Relaxed structures: PtSSe

In a sheet of PtSSe, every Pt atom was replaced by Ti, Zr or W. Each began in the structure of PtSSe, and the atoms and the in-plane lattice relaxed within its symmetry.

A sheet of ZrSSe, held on the lattice of PtSSe, relaxed in PBEsol (VASP):
3
Lattice="3.6143 0 0 -1.8071 3.13 0 0 0 15.4915" pbc="T T F"
Se 0 0 6.181
Zr 0 2.087 7.847
S 1.807 1.043 9.275
